Relaxed structures: AuNiSb2

Films of AuNiSb2 with (11-20) faces were cut to different thicknesses. Each has the bulk's composition, and bare surfaces. Indices refer to the conventional cell of the ordered crystal (P-3m1). The in-plane lattice was held at the bulk's, and all atoms relaxed.

The (11-20) surface of AuNiSb2 (P-3m1), 4.2 Å film, relaxed in PBE (VASP):
8
Lattice="5.4394 0 0 0 7.2951 0 0 0 15.1045" pbc="T T F"
Sb 3.816 1.823 6.27
Sb 1.623 5.472 6.27
Au 0 0 7.554
Ni 2.72 0 7.553
Au 0 3.648 7.551
Ni 2.72 3.648 7.552
Sb 1.623 1.824 8.835
Sb 3.816 5.471 8.835

The (11-20) surface of AuNiSb2 (P-3m1), 6.3 Å film, relaxed in PBE (VASP):
12
Lattice="5.4394 0 0 0 7.2951 0 0 0 17.209" pbc="T T F"
Sb 3.76 1.243 6.482
Sb 1.68 6.052 6.482
Au 0 3.648 6.673
Ni 2.72 3.648 6.775
Au 0 0 8.605
Ni 2.72 0 8.605
Sb 1.582 2.306 8.605
Sb 3.858 4.99 8.605
Ni 2.72 3.648 10.434
Au 0 3.648 10.536
Sb 3.76 1.243 10.727
Sb 1.68 6.052 10.727

The (11-20) surface of AuNiSb2 (P-3m1), 8.4 Å film, relaxed in PBE (VASP):
16
Lattice="5.4394 0 0 0 7.2951 0 0 0 19.3136" pbc="T T F"
Sb 3.7 1.318 6.497
Sb 1.739 5.977 6.497
Au 0 3.648 6.743
Ni 2.72 3.648 6.843
Au 0 0 8.309
Ni 2.72 0 8.651
Sb 1.565 2.343 8.673
Sb 3.874 4.952 8.673
Sb 3.874 1.305 10.641
Sb 1.565 5.991 10.641
Ni 2.72 3.648 10.663
Au 0 3.648 11.004
Ni 2.72 0 12.47
Au 0 0 12.571
Sb 1.739 2.33 12.816
Sb 3.7 4.965 12.816
